Relaxed structures: Ge

Films of Ge with (111) faces were cut to different thicknesses. Each has the bulk's composition, and bare surfaces. The in-plane lattice was held at the bulk's, and all atoms relaxed.

Ge (Pm-3m), relaxed in PBEsol (Quantum ESPRESSO):
{"group": "Pm-3m", "cell": {"a": 2.668}, "sites": [["Ge", "1a", 0, 0, 0]]}

Ge (Pm-3m), relaxed in WC (GPAW):
{"group": "Pm-3m", "cell": {"a": 2.675}, "sites": [["Ge", "1a", 0, 0, 0]]}

Ge (Pm-3m), relaxed in PBE (SIESTA):
{"group": "Pm-3m", "cell": {"a": 2.74}, "sites": [["Ge", "1a", 0, 0, 0]]}

The (111) surface of Ge (Pm-3m), 4.6 Å film, relaxed in PBEsol (Quantum ESPRESSO):
3
Lattice="3.7734 0 0 -1.8867 3.2679 0 0 0 16.0801" pbc="T T F"
Ge 1.887 1.089 6.717
Ge 0 2.179 8.04
Ge 0 0 9.363

The (111) surface of Ge (Pm-3m), 4.6 Å film, relaxed in WC (GPAW):
3
Lattice="3.7829 0 0 -1.8914 3.2761 0 0 0 16.0801" pbc="T T F"
Ge 1.891 1.092 6.712
Ge 0 2.184 8.04
Ge 0 0 9.368

The (111) surface of Ge (Pm-3m), 4.6 Å film, relaxed in r2SCAN (GPAW):
3
Lattice="3.7866 0 0 -1.8933 3.2793 0 0 0 16.0801" pbc="T T F"
Ge 1.893 1.093 6.715
Ge 0 2.186 8.04
Ge 0 0 9.365

The (111) surface of Ge (Pm-3m), 4.6 Å film, relaxed in PBE (SIESTA):
3
Lattice="3.8733 0 0 -1.9366 3.3544 0 0 0 16.0801" pbc="T T F"
Ge 1.937 1.118 6.692
Ge 0 2.236 8.04
Ge 0 0 9.388

The (111) surface of Ge (Pm-3m), 6.2 Å film, relaxed in PBEsol (Quantum ESPRESSO) (doubtful):
4
Lattice="3.7734 0 0 -1.8867 3.2679 0 0 0 17.6202" pbc="T T F"
Ge 1.887 1.089 6.614
Ge 0 2.179 7.756
Ge 0 0 9.865
Ge 1.887 1.089 11.006

The (111) surface of Ge (Pm-3m), 6.2 Å film, relaxed in WC (GPAW):
4
Lattice="3.7829 0 0 -1.8914 3.2761 0 0 0 17.6202" pbc="T T F"
Ge 1.891 1.092 6.598
Ge 0 2.184 7.766
Ge 0 0 9.855
Ge 1.891 1.092 11.022

The (111) surface of Ge (Pm-3m), 6.2 Å film, relaxed in r2SCAN (GPAW) (doubtful: this method may have relaxed the cell to another structure than the given one):
4
Lattice="3.7866 0 0 -1.8933 3.2793 0 0 0 17.6202" pbc="T T F"
Ge 1.893 1.093 6.47
Ge 0 2.186 7.269
Ge 0 0 10.351
Ge 1.893 1.093 11.15

The (111) surface of Ge (Pm-3m), 6.2 Å film, relaxed in PBE (SIESTA) (doubtful: this method may have relaxed the cell to another structure than the given one):
4
Lattice="3.8733 0 0 -1.9366 3.3544 0 0 0 17.6202" pbc="T T F"
Ge 1.937 1.118 6.482
Ge 0 2.236 7.401
Ge 0 0 10.219
Ge 1.937 1.118 11.138

The (111) surface of Ge (Pm-3m), 7.7 Å film, relaxed in PBEsol (Quantum ESPRESSO):
5
Lattice="3.7734 0 0 -1.8867 3.2679 0 0 0 19.1603" pbc="T T F"
Ge 1.887 1.089 6.656
Ge 0 2.179 7.929
Ge 0 0 9.58
Ge 1.887 1.089 11.231
Ge 0 2.179 12.504

The (111) surface of Ge (Pm-3m), 7.7 Å film, relaxed in WC (GPAW):
5
Lattice="3.7829 0 0 -1.8914 3.2761 0 0 0 19.1603" pbc="T T F"
Ge 1.891 1.092 6.641
Ge 0 2.184 7.922
Ge 0 0 9.58
Ge 1.891 1.092 11.238
Ge 0 2.184 12.519

The (111) surface of Ge (Pm-3m), 7.7 Å film, relaxed in r2SCAN (GPAW):
5
Lattice="3.7866 0 0 -1.8933 3.2793 0 0 0 19.1603" pbc="T T F"
Ge 1.893 1.093 6.669
Ge 0 2.186 7.89
Ge 0 0 9.58
Ge 1.893 1.093 11.27
Ge 0 2.186 12.491

The (111) surface of Ge (Pm-3m), 7.7 Å film, relaxed in PBE (SIESTA):
5
Lattice="3.8733 0 0 -1.9366 3.3544 0 0 0 19.1603" pbc="T T F"
Ge 1.937 1.118 6.597
Ge 0 2.236 7.845
Ge 0 0 9.58
Ge 1.937 1.118 11.315
Ge 0 2.236 12.564

The (111) surface of Ge (Pm-3m), 9.2 Å film, relaxed in PBEsol (Quantum ESPRESSO):
6
Lattice="3.7734 0 0 -1.8867 3.2679 0 0 0 20.7004" pbc="T T F"
Ge 1.887 1.089 6.61
Ge 0 2.179 7.986
Ge 0 0 9.505
Ge 1.887 1.089 11.196
Ge 0 2.179 12.714
Ge 0 0 14.091

The (111) surface of Ge (Pm-3m), 9.2 Å film, relaxed in WC (GPAW):
6
Lattice="3.7829 0 0 -1.8914 3.2761 0 0 0 20.7004" pbc="T T F"
Ge 1.891 1.092 6.596
Ge 0 2.184 7.977
Ge 0 0 9.499
Ge 1.891 1.092 11.201
Ge 0 2.184 12.723
Ge 0 0 14.104

The (111) surface of Ge (Pm-3m), 9.2 Å film, relaxed in r2SCAN (GPAW):
6
Lattice="3.7866 0 0 -1.8933 3.2793 0 0 0 20.7004" pbc="T T F"
Ge 1.893 1.093 6.651
Ge 0 2.186 7.985
Ge 0 0 9.466
Ge 1.893 1.093 11.235
Ge 0 2.186 12.716
Ge 0 0 14.049

The (111) surface of Ge (Pm-3m), 9.2 Å film, relaxed in PBE (SIESTA):
6
Lattice="3.8733 0 0 -1.9366 3.3544 0 0 0 20.7004" pbc="T T F"
Ge 1.937 1.118 6.56
Ge 0 2.236 7.913
Ge 0 0 9.387
Ge 1.937 1.118 11.314
Ge 0 2.236 12.787
Ge 0 0 14.141
